Relaxed structures: WMoS2Se2

In WMoS2Se2, a fraction x of the W atoms was replaced by Nb. Every composition used one cell of 18 atoms with 3 of these sites, and the atoms and the lattice relaxed.

NbMoS2Se2 (P-6m2), relaxed in rev-vdW-DF2 (VASP):
{"group": "P-6m2", "cell": {"a": 3.312, "c": 12.501}, "sites": [["Mo", "1a", 0, 0, 0], ["Nb", "1f", "2/3", "1/3", 0.5], ["S", "2g", 0, 0, 0.3742], ["Se", "2i", "2/3", "1/3", 0.1337]]}
